Relaxed structures: MnCoPdNi

In MnCoPdNi, every Co atom was replaced by Fe or Pt. Each began in the structure of MnCoPdNi, and the atoms and the lattice relaxed within its symmetry.

MnPtPdNi (Pmmm), held on the lattice of MnCoPdNi, spin-polarized, relaxed in PBE (GPAW):
{"group": "Pmmm", "cell": {"a": 3.677, "b": 3.706, "c": 3.727}, "sites": [["Mn", "1a", 0, 0, 0], ["Ni", "1g", 0, 0.5, 0.5], ["Pd", "1d", 0.5, 0, 0.5], ["Pt", "1f", 0.5, 0.5, 0]]}
